Relaxed structures: ZnTe

Biaxial strain was applied to ZnTe in the (0001) plane. Positive strain is tensile. The atoms and the rest of the lattice relaxed, so that the only stress is the imposed one.

ZnTe (P63mc), -1% biaxial strain in the (0001) plane, relaxed in r2SCAN (VASP):
{"group": "P6_3mc", "cell": {"a": 4.272, "c": 14.239}, "sites": [["Te", "2a", 0, 0, 0.1864], ["Te", "2b", "1/3", "2/3", 0.4369], ["Zn", "2a", 0, 0, 0.001], ["Zn", "2b", "1/3", "2/3", 0.2507]]}

ZnTe (P63mc), -1% biaxial strain in the (0001) plane, relaxed in AM05 (VASP):
{"group": "P6_3mc", "cell": {"a": 4.258, "c": 14.174}, "sites": [["Te", "2a", 0, 0, 0.1865], ["Te", "2b", "1/3", "2/3", 0.4369], ["Zn", "2a", 0, 0, 0.001], ["Zn", "2b", "1/3", "2/3", 0.2506]]}

ZnTe (P63mc), +1% biaxial strain in the (0001) plane, relaxed in r2SCAN (VASP):
{"group": "P6_3mc", "cell": {"a": 4.358, "c": 14.085}, "sites": [["Te", "2a", 0, 0, 0.1876], ["Te", "2b", "1/3", "2/3", 0.4381], ["Zn", "2a", 0, 0, 0.4999], ["Zn", "2b", "1/3", "2/3", 0.2494]]}

ZnTe (P63mc), +1% biaxial strain in the (0001) plane, relaxed in AM05 (VASP):
{"group": "P6_3mc", "cell": {"a": 4.344, "c": 14.018}, "sites": [["Te", "2a", 0, 0, 0.1877], ["Te", "2b", "1/3", "2/3", 0.4382], ["Zn", "2a", 0, 0, 0.4997], ["Zn", "2b", "1/3", "2/3", 0.2493]]}

ZnTe (P63mc), +2% biaxial strain in the (0001) plane, relaxed in r2SCAN (VASP):
{"group": "P6_3mc", "cell": {"a": 4.401, "c": 14.019}, "sites": [["Te", "2a", 0, 0, 0.1882], ["Te", "2b", "1/3", "2/3", 0.4387], ["Zn", "2a", 0, 0, 0.4992], ["Zn", "2b", "1/3", "2/3", 0.2489]]}

ZnTe (P63mc), +2% biaxial strain in the (0001) plane, relaxed in AM05 (VASP):
{"group": "P6_3mc", "cell": {"a": 4.387, "c": 13.947}, "sites": [["Te", "2a", 0, 0, 0.1883], ["Te", "2b", "1/3", "2/3", 0.4388], ["Zn", "2a", 0, 0, 0.4991], ["Zn", "2b", "1/3", "2/3", 0.2487]]}

ZnTe (P63mc), +2% biaxial strain in the (0001) plane, other dimensions held, relaxed in r2SCAN (VASP):
{"group": "P6_3mc", "cell": {"a": 4.401, "c": 14.166}, "sites": [["Te", "2a", 0, 0, 0.1877], ["Te", "2b", "1/3", "2/3", 0.4382], ["Zn", "2a", 0, 0, 0.4998], ["Zn", "2b", "1/3", "2/3", 0.2494]]}

ZnTe (P63mc), +2% biaxial strain in the (0001) plane, other dimensions held, relaxed in AM05 (VASP):
{"group": "P6_3mc", "cell": {"a": 4.387, "c": 14.095}, "sites": [["Te", "2a", 0, 0, 0.1878], ["Te", "2b", "1/3", "2/3", 0.4384], ["Zn", "2a", 0, 0, 0.4996], ["Zn", "2b", "1/3", "2/3", 0.2492]]}
